Orthorhombic In3Ga2P2As3 from first principles

In3Ga2P2As3 was derived from Ga5P2As3 (Imm2; itself made from GaAs by substitution) by replacing 60% of the Ga by In in an ordered pattern.

Method
We optimised the atoms and lattice with plane-wave PBEsol in VASP, keeping the symmetry. We then ran the hybrid HSE06@PBE (GPAW) on the result. For comparison we relaxed it with the machine-learned potential PET-OMat-S.

Computing times, on virtual CPUs of a shared server
Method | k-points | One run
PBEsol (VASP) | 6×6×6 | not given
LAK (VASP) | 6×6×6 | not given
HSE06@PBE (GPAW) | 4×4×4 | 28 min on 4 CPUs
PET-OMat-S | n/a | under 1 s on 1 CPU
One run is the wall time to compute the 10-atom cell from scratch, at fixed geometry with those k-points, plus any analysis of its bands, orbitals and charges, which differs between methods.

The formation energy's elemental references include orthorhombic P.

Properties
Property | PBEsol | HSE06@PBE | PET-OMat-S
Band gap (eV) | 0.09 | 0.82 | n/a
Formation energy (eV/atom) | −0.234 | n/a | −0.263
Volume per atom (Å³) | 24.75 | n/a | 25.91
Bulk modulus (GPa) | n/a | n/a | 56

The PBEsol gap is so narrow that the bands may be crossed or inverted. LAK in the program VASP disagrees on the band gap, giving 1.06 eV. The tight-binding model GFN1-xTB has no result, as it failed a test of convergence.

Stability
At 0 K, PET-OMat-S finds no imaginary vibration in a supercell of 80 atoms. Its PBEsol energy of mixing from Ga5P2As3 and In5P2As3 in the Imm2 structure is +20 meV/atom.

Structure
The crystal is orthorhombic (Imm2). Its primitive cell in extended XYZ format, in Å:
10
Lattice="0 0 4.1036 0 5.8446 0 -10.319 2.9223 -2.0518" pbc="T T T"
P -8.288 7.441 0
P -2.031 4.518 2.052
In -6.277 5.885 0
In 0 2.971 2.052
In -4.042 2.963 2.052
Ga -8.304 2.871 2.052
Ga -2.015 5.793 0
As -6.311 4.288 2.052
As 0 1.356 0
As -4.008 1.366 0

Ga has 2 As at 2.45 to 2.46 and 2 P at 2.42 Å.